Relaxed structures: AlBN2

In AlBN2, a fraction x of the Al atoms was replaced by In. Every composition used one cell of 8 atoms with 2 of these sites, and the atoms and the lattice relaxed.

AlBN2 (Cm), relaxed in LDA (CP2K):
{"group": "Cm", "cell": {"a": 11.145, "b": 2.648, "c": 4.86, "beta": 110.18}, "sites": [["Al", "2a", 0.052, 0, 0.0223], ["Al", "2a", 0.2895, 0, 0.9681], ["B", "2a", 0.2478, 0.5, 0.4307], ["B", "2a", 0.4895, 0, 0.4721], ["N", "2a", 0.2059, 0.5, 0.1017], ["N", "2a", 0.2516, 0, 0.5688], ["N", "2a", 0.4662, 0, 0.1527], ["N", "2a", 0.4976, 0.5, 0.6169]]}

AlInB2N4 (Cm), unstable to distortion according to a learned potential, relaxed in PBEsol (VASP):
{"group": "Cm", "cell": {"a": 12.198, "b": 2.732, "c": 5.025, "beta": 106.29}, "sites": [["Al", "2a", 0.2907, 0, 0.9795], ["B", "2a", 0.2501, 0.5, 0.4475], ["B", "2a", 0.4823, 0, 0.4498], ["In", "2a", 0.052, 0, 0.0087], ["N", "2a", 0.0008, 0, 0.5811], ["N", "2a", 0.2189, 0.5, 0.1326], ["N", "2a", 0.2592, 0, 0.5875], ["N", "2a", 0.4459, 0, 0.1465]]}

AlInB2N4 (Cm), unstable to distortion according to a learned potential, relaxed in LDA (CP2K):
{"group": "Cm", "cell": {"a": 12.102, "b": 2.717, "c": 4.987, "beta": 105.96}, "sites": [["Al", "2a", 0.2092, 0.5, 0.0203], ["B", "2a", 0.0183, 0.5, 0.5509], ["B", "2a", 0.2496, 0, 0.5514], ["In", "2a", 0.4476, 0.5, 0.9921], ["N", "2a", 0.0547, 0.5, 0.8541], ["N", "2a", 0.2406, 0.5, 0.4112], ["N", "2a", 0.2804, 0, 0.8667], ["N", "2a", 0.4996, 0.5, 0.42]]}

InBN2 (Cm), relaxed in r2SCAN (VASP):
{"group": "Cm", "cell": {"a": 12.981, "b": 2.777, "c": 5.312, "beta": 108.45}, "sites": [["B", "2a", 0.2418, 0.5, 0.4283], ["B", "2a", 0.49, 0, 0.4638], ["In", "2a", 0.0514, 0, 0.0112], ["In", "2a", 0.2942, 0, 0.9738], ["N", "2a", 0.0024, 0, 0.5935], ["N", "2a", 0.2018, 0.5, 0.1332], ["N", "2a", 0.2555, 0, 0.5564], ["N", "2a", 0.4629, 0, 0.1732]]}

InBN2 (Cm), relaxed in PBEsol (VASP):
{"group": "Cm", "cell": {"a": 12.916, "b": 2.77, "c": 5.311, "beta": 108.31}, "sites": [["B", "2a", 0.0101, 0.5, 0.5353], ["B", "2a", 0.2579, 0, 0.5707], ["In", "2a", 0.2057, 0.5, 0.0272], ["In", "2a", 0.4488, 0.5, 0.9903], ["N", "2a", 0.0371, 0.5, 0.8263], ["N", "2a", 0.2443, 0.5, 0.4438], ["N", "2a", 0.2983, 0, 0.8663], ["N", "2a", 0.4978, 0.5, 0.407]]}

InBN2 (Cm), relaxed in LDA (CP2K):
{"group": "Cm", "cell": {"a": 12.835, "b": 2.758, "c": 5.287, "beta": 108.23}, "sites": [["B", "2a", 0.2422, 0.5, 0.4293], ["B", "2a", 0.4896, 0, 0.4651], ["In", "2a", 0.0514, 0, 0.0093], ["In", "2a", 0.2945, 0, 0.972], ["N", "2a", 0.0017, 0, 0.593], ["N", "2a", 0.202, 0.5, 0.1342], ["N", "2a", 0.2556, 0, 0.5558], ["N", "2a", 0.4631, 0, 0.1746]]}
